Computed properties of Sc3TiSn2N2 (P3m1)

The starting structure is a calculated one from the Open Quantum Materials Database.

How was it computed?
We optimised the atoms and lattice with plane-wave r2SCAN in our DFT code, keeping the symmetry. For comparison we relaxed it with the hybrid HSE06 (our DFT code) and PBEsol (our DFT code).

Computing times, on virtual CPUs of a shared AMD EPYC server
Method | k-points | One run
r2SCAN (our DFT code) | 14×14×3 | 66 s on 1 CPU
r2SCAN (VASP) | 14×14×3 | not given
PBEsol (our DFT code) | 14×14×3 | 44 s on 1 CPU
mBEEF (VASP) | 14×14×3 | not given
r2SCAN+D3(BJ)-ATM (our DFT code) | 14×14×3 | 40 s on 1 CPU
HSE06 (our DFT code) | 11×11×3 | 48 s on 6 CPUs
PBEsol+DMFT (w2dynamics) | 12×12×2 | not given
One run is the wall time to compute the 8-atom cell from scratch, at fixed geometry with those k-points, plus any analysis of its bands, orbitals and charges, which differs between methods. DMFT's k-points and times are for primitive cells, which can have fewer atoms, and one run covers its bands and all the iterations of its loop.

HSE06 tends to make a metal's bands too wide and its moments too large, so a GGA is often nearer to measurement. The density of states is a broadened average over interpolated bands, and can be 20% or more from the value at the Fermi level itself.

Where are the atoms?
The crystal is trigonal (P3m1). Its primitive cell in JSON:
{"lattice_angstrom": [[-1.623, 2.8112, 0.0], [-1.623, -2.8112, 0.0], [0.0, 0.0, 14.2242]], "species": ["N", "N", "Sc", "Sc", "Sc", "Ti", "Sn", "Sn"], "fractional": [[0.6667, 0.3333, 0.4264], [0.6667, 0.3333, 0.917], [0.0, 0.0, 0.9997], [0.0, 0.0, 0.3432], [0.3333, 0.6667, 0.5107], [0.3333, 0.6667, 0.8421], [0.0, 0.0, 0.6817], [0.3333, 0.6667, 0.1719]]}

What is known of its stability?
At 0 K, PBEsol finds no imaginary vibration at the zone centre.

What does the calculation predict?
Property | r2SCAN | HSE06 | PBEsol
Formation energy (eV/atom) | −1.351 | −1.297 | −1.367
Volume per atom (Å³) | 16.23 | 16.06 | 15.84
Bulk modulus (GPa) | n/a | 129 | 126
Density of states at E_F (states/eV per atom) | 0.38 | 0.31 | 0.38

It has no band gap in r2SCAN, and the states at the Fermi level are mainly Sc d and Ti d. It has none in HSE06 either. Dynamical mean-field theory (PBEsol+DMFT in w2dynamics; U = 4.6 eV and J = 0.57 eV on Ti d; a static U of 6 eV on N p) describes the paramagnet at 600 K. Such results depend on U and J, and some true Mott insulators stay metals. The paramagnet is a Fermi liquid. It has a mass enhancement of 1.1 and no large unscreened d moment.